Relaxed structures: H2HgNCl

A uniaxial stress strained H2HgNCl along [010]. Positive strain is tensile. The atoms and the rest of the lattice relaxed, so that the only stress is the imposed one.

H2HgNCl (Pmma), relaxed in SCAN+rVV10 (VASP):
{"group": "Pmma", "cell": {"a": 6.756, "b": 4.377, "c": 5.042}, "sites": [["Cl", "2f", 0.25, 0.5, 0.721], ["H", "4k", 0.25, 0.1877, 0.3638], ["Hg", "2a", 0, 0, 0], ["N", "2e", 0.25, 0, 0.2414]]}

H2HgNCl (Pmma), relaxed in r2SCAN+rVV10 (VASP):
{"group": "Pmma", "cell": {"a": 6.776, "b": 4.36, "c": 5.08}, "sites": [["Cl", "2f", 0.25, 0.5, 0.7225], ["H", "4k", 0.25, 0.1881, 0.3634], ["Hg", "2a", 0, 0, 0], ["N", "2e", 0.25, 0, 0.2417]]}

H2HgNCl (Pmma), -1% uniaxial strain along [010], relaxed in HSE06+D3 (VASP):
{"group": "Pmma", "cell": {"a": 6.798, "b": 4.341, "c": 5.106}, "sites": [["Cl", "2f", 0.25, 0.5, 0.7183], ["H", "4k", 0.25, 0.1875, 0.3585], ["Hg", "2a", 0, 0, 0], ["N", "2e", 0.25, 0, 0.237]]}

H2HgNCl (Pmma), -1% uniaxial strain along [010], relaxed in rVV10 (our DFT code):
{"group": "Pmma", "cell": {"a": 6.886, "b": 4.341, "c": 5.148}, "sites": [["Cl", "2f", 0.25, 0.5, 0.7149], ["H", "4k", 0.25, 0.1899, 0.3603], ["Hg", "2a", 0, 0, 0], ["N", "2e", 0.25, 0, 0.2388]]}

H2HgNCl (Pmma), -1% uniaxial strain along [010], relaxed in r2SCAN+D3(BJ) (our DFT code):
{"group": "Pmma", "cell": {"a": 6.761, "b": 4.325, "c": 5.121}, "sites": [["Cl", "2f", 0.25, 0.5, 0.7193], ["H", "4k", 0.25, 0.1885, 0.3576], ["Hg", "2a", 0, 0, 0], ["N", "2e", 0.25, 0, 0.2365]]}

H2HgNCl (Pmma), -1% uniaxial strain along [010], relaxed in SCAN+rVV10 (VASP):
{"group": "Pmma", "cell": {"a": 6.764, "b": 4.333, "c": 5.076}, "sites": [["Cl", "2f", 0.25, 0.5, 0.7195], ["H", "4k", 0.25, 0.1892, 0.3614], ["Hg", "2a", 0, 0, 0], ["N", "2e", 0.25, 0, 0.2395]]}

H2HgNCl (Pmma), -1% uniaxial strain along [010], relaxed in r2SCAN+rVV10 (VASP):
{"group": "Pmma", "cell": {"a": 6.783, "b": 4.317, "c": 5.117}, "sites": [["Cl", "2f", 0.25, 0.5, 0.7204], ["H", "4k", 0.25, 0.1896, 0.3608], ["Hg", "2a", 0, 0, 0], ["N", "2e", 0.25, 0, 0.2396]]}

H2HgNCl (Pmma), -1% uniaxial strain along [010], relaxed in LDA (SIESTA):
{"group": "Pmma", "cell": {"a": 6.627, "b": 4.182, "c": 4.972}, "sites": [["Cl", "2f", 0.25, 0.5, 0.7251], ["H", "4k", 0.25, 0.2009, 0.3779], ["Hg", "2a", 0, 0, 0], ["N", "2e", 0.25, 0, 0.2481]]}

H2HgNCl (Pmma), -0.5% uniaxial strain along [010], relaxed in HSE06+D3 (VASP):
{"group": "Pmma", "cell": {"a": 6.794, "b": 4.363, "c": 5.089}, "sites": [["Cl", "2f", 0.25, 0.5, 0.7191], ["H", "4k", 0.25, 0.1867, 0.3597], ["Hg", "2a", 0, 0, 0], ["N", "2e", 0.25, 0, 0.2379]]}

H2HgNCl (Pmma), -0.5% uniaxial strain along [010], relaxed in rVV10 (our DFT code):
{"group": "Pmma", "cell": {"a": 6.882, "b": 4.362, "c": 5.13}, "sites": [["Cl", "2f", 0.25, 0.5, 0.7158], ["H", "4k", 0.25, 0.1892, 0.3615], ["Hg", "2a", 0, 0, 0], ["N", "2e", 0.25, 0, 0.2397]]}

H2HgNCl (Pmma), -0.5% uniaxial strain along [010], relaxed in r2SCAN+D3(BJ) (our DFT code):
{"group": "Pmma", "cell": {"a": 6.758, "b": 4.347, "c": 5.103}, "sites": [["Cl", "2f", 0.25, 0.5, 0.7203], ["H", "4k", 0.25, 0.1877, 0.3588], ["Hg", "2a", 0, 0, 0], ["N", "2e", 0.25, 0, 0.2375]]}

H2HgNCl (Pmma), -0.5% uniaxial strain along [010], relaxed in SCAN+rVV10 (VASP):
{"group": "Pmma", "cell": {"a": 6.759, "b": 4.355, "c": 5.059}, "sites": [["Cl", "2f", 0.25, 0.5, 0.7202], ["H", "4k", 0.25, 0.1885, 0.3626], ["Hg", "2a", 0, 0, 0], ["N", "2e", 0.25, 0, 0.2405]]}

H2HgNCl (Pmma), -0.5% uniaxial strain along [010], relaxed in r2SCAN+rVV10 (VASP):
{"group": "Pmma", "cell": {"a": 6.779, "b": 4.338, "c": 5.098}, "sites": [["Cl", "2f", 0.25, 0.5, 0.7214], ["H", "4k", 0.25, 0.1889, 0.3621], ["Hg", "2a", 0, 0, 0], ["N", "2e", 0.25, 0, 0.2406]]}

H2HgNCl (Pmma), -0.5% uniaxial strain along [010], relaxed in LDA (SIESTA):
{"group": "Pmma", "cell": {"a": 6.621, "b": 4.203, "c": 4.954}, "sites": [["Cl", "2f", 0.25, 0.5, 0.7264], ["H", "4k", 0.25, 0.2001, 0.3793], ["Hg", "2a", 0, 0, 0], ["N", "2e", 0.25, 0, 0.2493]]}

H2HgNCl (Pmma), +0.5% uniaxial strain along [010], relaxed in HSE06+D3 (VASP):
{"group": "Pmma", "cell": {"a": 6.787, "b": 4.407, "c": 5.062}, "sites": [["Cl", "2f", 0.25, 0.5, 0.7206], ["H", "4k", 0.25, 0.1853, 0.3614], ["Hg", "2a", 0, 0, 0], ["N", "2e", 0.25, 0, 0.2394]]}

H2HgNCl (Pmma), +0.5% uniaxial strain along [010], relaxed in rVV10 (our DFT code):
{"group": "Pmma", "cell": {"a": 6.875, "b": 4.406, "c": 5.095}, "sites": [["Cl", "2f", 0.25, 0.5, 0.7177], ["H", "4k", 0.25, 0.1877, 0.3639], ["Hg", "2a", 0, 0, 0], ["N", "2e", 0.25, 0, 0.2417]]}

H2HgNCl (Pmma), +0.5% uniaxial strain along [010], relaxed in r2SCAN+D3(BJ) (our DFT code):
{"group": "Pmma", "cell": {"a": 6.75, "b": 4.391, "c": 5.067}, "sites": [["Cl", "2f", 0.25, 0.5, 0.7224], ["H", "4k", 0.25, 0.1862, 0.3613], ["Hg", "2a", 0, 0, 0], ["N", "2e", 0.25, 0, 0.2395]]}

H2HgNCl (Pmma), +0.5% uniaxial strain along [010], relaxed in SCAN+rVV10 (VASP):
{"group": "Pmma", "cell": {"a": 6.75, "b": 4.399, "c": 5.021}, "sites": [["Cl", "2f", 0.25, 0.5, 0.7206], ["H", "4k", 0.25, 0.187, 0.3653], ["Hg", "2a", 0, 0, 0], ["N", "2e", 0.25, 0, 0.2426]]}

H2HgNCl (Pmma), +0.5% uniaxial strain along [010], relaxed in r2SCAN+rVV10 (VASP):
{"group": "Pmma", "cell": {"a": 6.771, "b": 4.382, "c": 5.061}, "sites": [["Cl", "2f", 0.25, 0.5, 0.7238], ["H", "4k", 0.25, 0.1874, 0.3648], ["Hg", "2a", 0, 0, 0], ["N", "2e", 0.25, 0, 0.2428]]}

H2HgNCl (Pmma), +0.5% uniaxial strain along [010], relaxed in LDA (SIESTA):
{"group": "Pmma", "cell": {"a": 6.61, "b": 4.245, "c": 4.918}, "sites": [["Cl", "2f", 0.25, 0.5, 0.7288], ["H", "4k", 0.25, 0.1986, 0.3822], ["Hg", "2a", 0, 0, 0], ["N", "2e", 0.25, 0, 0.2517]]}

H2HgNCl (Pmma), +1% uniaxial strain along [010], relaxed in HSE06+D3 (VASP):
{"group": "Pmma", "cell": {"a": 6.785, "b": 4.429, "c": 5.045}, "sites": [["Cl", "2f", 0.25, 0.5, 0.7214], ["H", "4k", 0.25, 0.1845, 0.3625], ["Hg", "2a", 0, 0, 0], ["N", "2e", 0.25, 0, 0.2403]]}

H2HgNCl (Pmma), +1% uniaxial strain along [010], relaxed in rVV10 (our DFT code):
{"group": "Pmma", "cell": {"a": 6.872, "b": 4.428, "c": 5.078}, "sites": [["Cl", "2f", 0.25, 0.5, 0.7186], ["H", "4k", 0.25, 0.1869, 0.3651], ["Hg", "2a", 0, 0, 0], ["N", "2e", 0.25, 0, 0.2426]]}

H2HgNCl (Pmma), +1% uniaxial strain along [010], relaxed in r2SCAN+D3(BJ) (our DFT code):
{"group": "Pmma", "cell": {"a": 6.747, "b": 4.413, "c": 5.048}, "sites": [["Cl", "2f", 0.25, 0.5, 0.7234], ["H", "4k", 0.25, 0.1855, 0.3627], ["Hg", "2a", 0, 0, 0], ["N", "2e", 0.25, 0, 0.2405]]}

H2HgNCl (Pmma), +1% uniaxial strain along [010], relaxed in SCAN+rVV10 (VASP):
{"group": "Pmma", "cell": {"a": 6.747, "b": 4.421, "c": 5.002}, "sites": [["Cl", "2f", 0.25, 0.5, 0.7218], ["H", "4k", 0.25, 0.1863, 0.3667], ["Hg", "2a", 0, 0, 0], ["N", "2e", 0.25, 0, 0.2437]]}

H2HgNCl (Pmma), +1% uniaxial strain along [010], relaxed in r2SCAN+rVV10 (VASP):
{"group": "Pmma", "cell": {"a": 6.768, "b": 4.404, "c": 5.042}, "sites": [["Cl", "2f", 0.25, 0.5, 0.725], ["H", "4k", 0.25, 0.1866, 0.3661], ["Hg", "2a", 0, 0, 0], ["N", "2e", 0.25, 0, 0.2439]]}

H2HgNCl (Pmma), +1% uniaxial strain along [010], relaxed in LDA (SIESTA):
{"group": "Pmma", "cell": {"a": 6.604, "b": 4.267, "c": 4.9}, "sites": [["Cl", "2f", 0.25, 0.5, 0.7301], ["H", "4k", 0.25, 0.1979, 0.3836], ["Hg", "2a", 0, 0, 0], ["N", "2e", 0.25, 0, 0.2529]]}

H2HgNCl (Pmma), +1% uniaxial strain along [010], other dimensions held, relaxed in HSE06+D3 (VASP):
{"group": "Pmma", "cell": {"a": 6.791, "b": 4.429, "c": 5.078}, "sites": [["Cl", "2f", 0.25, 0.5, 0.7208], ["H", "4k", 0.25, 0.1844, 0.3604], ["Hg", "2a", 0, 0, 0], ["N", "2e", 0.25, 0, 0.2388]]}

H2HgNCl (Pmma), +1% uniaxial strain along [010], other dimensions held, relaxed in rVV10 (our DFT code):
{"group": "Pmma", "cell": {"a": 6.879, "b": 4.428, "c": 5.112}, "sites": [["Cl", "2f", 0.25, 0.5, 0.7177], ["H", "4k", 0.25, 0.1868, 0.3628], ["Hg", "2a", 0, 0, 0], ["N", "2e", 0.25, 0, 0.2411]]}

H2HgNCl (Pmma), +1% uniaxial strain along [010], other dimensions held, relaxed in r2SCAN+D3(BJ) (our DFT code):
{"group": "Pmma", "cell": {"a": 6.754, "b": 4.413, "c": 5.085}, "sites": [["Cl", "2f", 0.25, 0.5, 0.7227], ["H", "4k", 0.25, 0.1853, 0.3602], ["Hg", "2a", 0, 0, 0], ["N", "2e", 0.25, 0, 0.2388]]}

H2HgNCl (Pmma), +1% uniaxial strain along [010], other dimensions held, relaxed in SCAN+rVV10 (VASP):
{"group": "Pmma", "cell": {"a": 6.756, "b": 4.421, "c": 5.043}, "sites": [["Cl", "2f", 0.25, 0.5, 0.7208], ["H", "4k", 0.25, 0.1862, 0.3637], ["Hg", "2a", 0, 0, 0], ["N", "2e", 0.25, 0, 0.2416]]}

H2HgNCl (Pmma), +1% uniaxial strain along [010], other dimensions held, relaxed in r2SCAN+rVV10 (VASP):
{"group": "Pmma", "cell": {"a": 6.776, "b": 4.404, "c": 5.08}, "sites": [["Cl", "2f", 0.25, 0.5, 0.724], ["H", "4k", 0.25, 0.1865, 0.3635], ["Hg", "2a", 0, 0, 0], ["N", "2e", 0.25, 0, 0.242]]}

H2HgNCl (Pmma), +1% uniaxial strain along [010], other dimensions held, relaxed in LDA (SIESTA):
{"group": "Pmma", "cell": {"a": 6.616, "b": 4.267, "c": 4.936}, "sites": [["Cl", "2f", 0.25, 0.5, 0.7287], ["H", "4k", 0.25, 0.1977, 0.3809], ["Hg", "2a", 0, 0, 0], ["N", "2e", 0.25, 0, 0.2509]]}
